Relaxed structures: InGa2As2Sb

One point defect at a time was put into InGa2As2Sb: In-on-As antisite (next to 3 Ga and 1 In); Ga-on-In antisite; Sb vacancy. The perfect cell has 24 atoms. Its lattice was held, and the atoms relaxed.

A neutral In-on-As antisite (next to 3 Ga and 1 In) in InGa2As2Sb (P3m1), 24-atom cell, relaxed in LDA (VASP):
{"group": "P3m1", "cell": {"a": 8.356, "c": 10.249}, "sites": [["As", "1c", "2/3", "1/3", 0.4153], ["As", "3d", 0.1671, 0.3342, 0.4269], ["As", "3d", 0.5001, 0.0002, 0.0767], ["Ga", "1b", "1/3", "2/3", 0.0073], ["Ga", "1c", "2/3", "1/3", 0.6489], ["Ga", "3d", 0.1668, 0.3336, 0.6629], ["Ga", "3d", 0.3448, 0.1724, 0.0063], ["In", "1a", 0, 0, 0.0718], ["In", "1a", 0, 0, 0.3384], ["In", "3d", 0.0031, 0.5016, 0.3319], ["Sb", "1b", "1/3", "2/3", 0.7529], ["Sb", "3d", 0.3385, 0.1693, 0.7503]]}

A neutral Ga-on-In antisite in InGa2As2Sb (P3m1), 24-atom cell, relaxed in LDA (VASP):
{"group": "P3m1", "cell": {"a": 8.356, "c": 10.249}, "sites": [["As", "1a", 0, 0, 0.0914], ["As", "1c", "2/3", "1/3", 0.4265], ["As", "3d", 0.0006, 0.5003, 0.0774], ["As", "3d", 0.1594, 0.3187, 0.4178], ["Ga", "1a", 0, 0, 0.3335], ["Ga", "1b", "1/3", "2/3", 0.0022], ["Ga", "1c", "2/3", "1/3", 0.6642], ["Ga", "3d", 0.1649, 0.3298, 0.6556], ["Ga", "3d", 0.3308, 0.1654, 0.0099], ["In", "3d", 0.0001, 0.5001, 0.3335], ["Sb", "1b", "1/3", "2/3", 0.7427], ["Sb", "3d", 0.331, 0.1655, 0.7524]]}

A neutral Sb vacancy in InGa2As2Sb (P3m1), 24-atom cell, relaxed in LDA (VASP):
{"group": "P3m1", "cell": {"a": 8.356, "c": 10.249}, "sites": [["As", "1b", "1/3", "2/3", 0.4222], ["As", "1c", "2/3", "1/3", 0.0821], ["As", "3d", 0.1691, 0.3382, 0.0714], ["As", "3d", 0.3283, 0.1641, 0.4283], ["Ga", "1a", 0, 0, 0.0365], ["Ga", "1b", "1/3", "2/3", 0.6637], ["Ga", "3d", 0.2825, 0.1412, 0.6675], ["Ga", "3d", 0.5037, 0.0075, 0.9963], ["In", "1c", "2/3", "1/3", 0.3431], ["In", "3d", 0.166, 0.332, 0.3303], ["Sb", "3d", 0.5041, 0.0082, 0.7402]]}
